Relaxed structures: Ti4SiC2S

Films of Ti4SiC2S with (11-20) faces were cut to different thicknesses. Each has the bulk's composition, and bare surfaces. Indices refer to the conventional cell of the ordered crystal (P-6m2). The in-plane lattice was held at the bulk's, and all atoms relaxed.

Ti4SiC2S (P-6m2), relaxed in r2SCAN+D3(BJ)-ATM:
{"group": "P-6m2", "cell": {"a": 3.116, "c": 11.949}, "sites": [["C", "2i", "2/3", "1/3", 0.2619], ["S", "1d", "1/3", "2/3", 0.5], ["Si", "1a", 0, 0, 0], ["Ti", "2g", 0, 0, 0.358], ["Ti", "2h", "1/3", "2/3", 0.1666]]}

The (11-20) surface of Ti4SiC2S (P-6m2), 4.6 Å film, relaxed in r2SCAN:
24
Lattice="11.9892 0 0 0 5.4163 0 0 0 16.0936" pbc="T T F"
S 5.995 1.136 6.012
Ti 4.324 2.851 6.606
Ti 7.665 2.851 6.606
C 3.182 4.513 6.562
C 8.807 4.513 6.562
Ti 2.109 0.783 6.656
Ti 9.88 0.783 6.656
Si 0 2.291 6.8
Si 0 0.001 8.047
Ti 4.384 0.047 8.047
Ti 7.605 0.047 8.047
C 3.241 1.836 8.047
C 8.748 1.836 8.047
Ti 1.991 3.623 8.047
Ti 9.998 3.623 8.047
S 5.995 3.706 8.047
Si 0 2.291 9.293
Ti 2.109 0.783 9.438
Ti 9.88 0.783 9.438
Ti 4.324 2.851 9.488
Ti 7.665 2.851 9.488
C 3.182 4.513 9.531
C 8.807 4.513 9.531
S 5.995 1.136 10.081

The (11-20) surface of Ti4SiC2S (P-6m2), 4.6 Å film, relaxed in PBEsol:
24
Lattice="11.9337 0 0 0 5.3581 0 0 0 16.0936" pbc="T T F"
S 5.967 1.064 6.11
Ti 4.309 2.805 6.606
Ti 7.625 2.805 6.606
C 3.175 4.472 6.568
C 8.759 4.472 6.568
Ti 2.095 0.785 6.657
Ti 9.839 0.785 6.657
Si 0 2.32 6.806
Si 0 0.003 8.047
Ti 4.381 0.057 8.047
Ti 7.553 0.057 8.047
C 3.22 1.819 8.047
C 8.714 1.819 8.047
Ti 2.006 3.586 8.047
S 5.967 3.637 8.047
Ti 9.927 3.586 8.047
Si 0 2.32 9.288
Ti 2.095 0.785 9.436
Ti 9.839 0.785 9.436
Ti 4.309 2.805 9.487
Ti 7.625 2.805 9.487
C 3.175 4.472 9.526
C 8.759 4.472 9.526
S 5.967 1.064 9.984

The (11-20) surface of Ti4SiC2S (P-6m2), 4.6 Å film, relaxed in r2SCAN+D3(BJ)-ATM:
24
Lattice="11.9481 0 0 0 5.3984 0 0 0 16.0936" pbc="T T F"
S 5.974 1.116 6.022
Ti 4.309 2.838 6.603
Ti 7.639 2.838 6.603
C 3.171 4.499 6.562
C 8.777 4.499 6.562
Ti 2.1 0.785 6.653
Ti 9.849 0.785 6.653
Si 0 2.296 6.802
Si 0 0.003 8.047
Ti 4.374 0.047 8.047
Ti 7.574 0.047 8.047
C 3.229 1.831 8.047
C 8.719 1.831 8.047
Ti 1.983 3.613 8.047
Ti 9.966 3.613 8.047
S 5.974 3.687 8.047
Si 0 2.296 9.292
Ti 2.1 0.785 9.441
Ti 9.849 0.785 9.441
Ti 4.309 2.838 9.491
Ti 7.639 2.838 9.491
C 3.171 4.499 9.532
C 8.777 4.499 9.532
S 5.974 1.116 10.072

The (11-20) surface of Ti4SiC2S (P-6m2), 6.2 Å film, relaxed in r2SCAN:
32
Lattice="11.9892 0 0 0 5.4163 0 0 0 17.6404" pbc="T T F"
S 5.995 1.161 6.002
Ti 2.047 0.77 6.61
Ti 9.942 0.77 6.61
Ti 4.294 2.854 6.591
Ti 7.695 2.854 6.591
C 3.147 4.508 6.569
C 8.842 4.508 6.569
Si 0 2.217 7.292
Si 0 5.279 7.825
Ti 4.339 0.06 7.999
Ti 7.65 0.06 7.999
C 3.218 1.853 7.988
C 8.771 1.853 7.988
S 5.995 3.676 8.018
Ti 2.024 3.648 8.117
Ti 9.965 3.648 8.117
Ti 2.024 0.94 9.524
Ti 9.965 0.94 9.524
S 5.995 0.968 9.622
Ti 4.339 2.769 9.642
Ti 7.65 2.769 9.642
C 3.218 4.562 9.652
C 8.771 4.562 9.652
Si 0 2.571 9.815
Si 0 4.925 10.349
Ti 4.294 0.146 11.049
Ti 7.695 0.146 11.049
Ti 2.047 3.478 11.03
Ti 9.942 3.478 11.03
C 3.147 1.8 11.072
C 8.842 1.8 11.072
S 5.995 3.869 11.639

The (11-20) surface of Ti4SiC2S (P-6m2), 6.2 Å film, relaxed in PBEsol:
32
Lattice="11.9337 0 0 0 5.3581 0 0 0 17.6404" pbc="T T F"
S 5.967 1.089 6.113
Ti 2.04 0.771 6.627
Ti 9.894 0.771 6.627
Ti 4.295 2.816 6.618
Ti 7.639 2.816 6.618
C 3.133 4.458 6.577
C 8.801 4.458 6.577
Si 0 2.242 7.256
Si 0 5.227 7.847
Ti 4.336 0.064 8.001
Ti 7.597 0.064 8.001
C 3.198 1.835 7.999
C 8.736 1.835 7.999
S 5.967 3.628 8.035
Ti 2.03 3.608 8.117
Ti 9.903 3.608 8.117
Ti 2.03 0.929 9.523
Ti 9.903 0.929 9.523
S 5.967 0.949 9.605
Ti 4.336 2.743 9.639
Ti 7.597 2.743 9.639
C 3.198 4.514 9.641
C 8.736 4.514 9.641
Si 0 2.548 9.794
Si 0 4.921 10.385
Ti 4.295 0.137 11.023
Ti 7.639 0.137 11.023
Ti 2.04 3.45 11.014
Ti 9.894 3.45 11.014
C 3.133 1.779 11.063
C 8.801 1.779 11.063
S 5.967 3.768 11.528

The (11-20) surface of Ti4SiC2S (P-6m2), 6.2 Å film, relaxed in r2SCAN+D3(BJ)-ATM:
32
Lattice="11.9481 0 0 0 5.3984 0 0 0 17.6404" pbc="T T F"
S 5.974 1.139 6.018
Ti 2.038 0.773 6.609
Ti 9.91 0.773 6.609
Ti 4.278 2.841 6.59
Ti 7.67 2.841 6.59
C 3.136 4.493 6.569
C 8.813 4.493 6.569
Si 0 2.217 7.291
Si 0 5.266 7.829
Ti 4.328 0.061 7.998
Ti 7.62 0.061 7.998
C 3.207 1.848 7.991
C 8.741 1.848 7.991
S 5.974 3.658 8.018
Ti 2.016 3.638 8.118
Ti 9.932 3.638 8.118
Ti 2.016 0.938 9.523
Ti 9.932 0.938 9.523
S 5.974 0.959 9.622
Ti 4.328 2.76 9.642
Ti 7.62 2.76 9.642
C 3.207 4.548 9.649
C 8.741 4.548 9.649
Si 0 2.567 9.811
Si 0 4.917 10.35
Ti 2.038 3.472 11.031
Ti 9.91 3.472 11.031
Ti 4.278 0.141 11.05
Ti 7.67 0.141 11.05
C 3.136 1.794 11.071
C 8.813 1.794 11.071
S 5.974 3.839 11.623

The (11-20) surface of Ti4SiC2S (P-6m2), 7.7 Å film, relaxed in r2SCAN:
40
Lattice="11.9892 0 0 0 5.4163 0 0 0 19.1872" pbc="T T F"
S 5.995 1.129 5.994
Ti 4.28 2.824 6.572
Ti 7.709 2.824 6.572
C 3.147 4.495 6.565
C 8.842 4.495 6.565
Ti 1.991 0.764 6.661
Ti 9.998 0.764 6.661
Si 0 2.313 6.908
Ti 4.332 0.03 7.966
Ti 7.657 0.03 7.966
C 3.188 1.819 7.994
C 8.801 1.819 7.994
Ti 1.997 3.612 8.048
Ti 9.992 3.612 8.048
S 5.995 3.652 7.961
Si 0 5.415 8.085
Ti 2.057 0.909 9.594
S 5.995 0.933 9.594
Ti 9.932 0.909 9.594
Ti 4.311 2.742 9.594
Ti 7.678 2.742 9.594
Si 0 2.772 9.594
C 3.191 4.549 9.594
C 8.798 4.549 9.594
Ti 1.997 3.612 11.139
Ti 9.992 3.612 11.139
Si 0 5.415 11.102
Ti 4.332 0.03 11.221
Ti 7.657 0.03 11.221
C 3.188 1.819 11.194
C 8.801 1.819 11.194
S 5.995 3.652 11.226
Si 0 2.313 12.279
Ti 1.991 0.764 12.526
Ti 9.998 0.764 12.526
Ti 4.28 2.824 12.615
Ti 7.709 2.824 12.615
C 3.147 4.495 12.622
C 8.842 4.495 12.622
S 5.995 1.129 13.193

The (11-20) surface of Ti4SiC2S (P-6m2), 7.7 Å film, relaxed in PBEsol:
40
Lattice="11.9337 0 0 0 5.3581 0 0 0 19.1872" pbc="T T F"
S 5.967 1.069 6.099
Ti 4.274 2.785 6.601
Ti 7.66 2.785 6.601
C 3.132 4.449 6.582
C 8.802 4.449 6.582
Ti 1.984 0.767 6.68
Ti 9.95 0.767 6.68
Si 0 2.328 6.928
Ti 4.328 0.034 7.98
Ti 7.605 0.034 7.98
C 3.171 1.802 8.011
C 8.763 1.802 8.011
S 5.967 3.603 7.987
Ti 2.004 3.578 8.066
Ti 9.929 3.578 8.066
Si 0 5.353 8.103
Ti 2.055 0.899 9.594
S 5.967 0.915 9.594
Ti 9.878 0.899 9.594
Si 0 2.726 9.594
Ti 4.305 2.71 9.594
Ti 7.629 2.71 9.594
C 3.182 4.502 9.594
C 8.751 4.502 9.594
Ti 2.004 3.578 11.121
Ti 9.929 3.578 11.121
Si 0 5.353 11.084
Ti 4.328 0.034 11.207
Ti 7.605 0.034 11.207
C 3.171 1.802 11.177
C 8.763 1.802 11.177
S 5.967 3.603 11.2
Si 0 2.328 12.26
Ti 1.984 0.767 12.507
Ti 9.95 0.767 12.507
Ti 4.274 2.785 12.586
Ti 7.66 2.785 12.586
C 3.132 4.449 12.605
C 8.802 4.449 12.605
S 5.967 1.069 13.088

The (11-20) surface of Ti4SiC2S (P-6m2), 7.7 Å film, relaxed in r2SCAN+D3(BJ)-ATM:
40
Lattice="11.9481 0 0 0 5.3984 0 0 0 19.1872" pbc="T T F"
S 5.974 1.113 6.007
Ti 4.266 2.812 6.575
Ti 7.682 2.812 6.575
C 3.135 4.481 6.567
C 8.813 4.481 6.567
Ti 1.981 0.763 6.665
Ti 9.967 0.763 6.665
Si 0 2.31 6.918
Ti 4.321 0.03 7.97
Ti 7.627 0.03 7.97
C 3.177 1.814 7.998
C 8.771 1.814 7.998
S 5.974 3.636 7.967
Ti 1.989 3.602 8.054
Ti 9.959 3.602 8.054
Si 0 5.397 8.095
Ti 2.048 0.908 9.594
S 5.974 0.926 9.594
Ti 9.9 0.908 9.594
Ti 4.3 2.733 9.594
Ti 7.649 2.733 9.594
Si 0 2.768 9.594
C 3.182 4.535 9.594
C 8.766 4.535 9.594
Ti 1.989 3.602 11.134
Ti 9.959 3.602 11.134
Si 0 5.397 11.092
Ti 4.321 0.03 11.217
Ti 7.627 0.03 11.217
C 3.177 1.814 11.19
C 8.771 1.814 11.19
S 5.974 3.636 11.22
Si 0 2.31 12.269
Ti 1.981 0.763 12.523
Ti 9.967 0.763 12.523
Ti 4.266 2.812 12.612
Ti 7.682 2.812 12.612
C 3.135 4.481 12.62
C 8.813 4.481 12.62
S 5.974 1.113 13.18
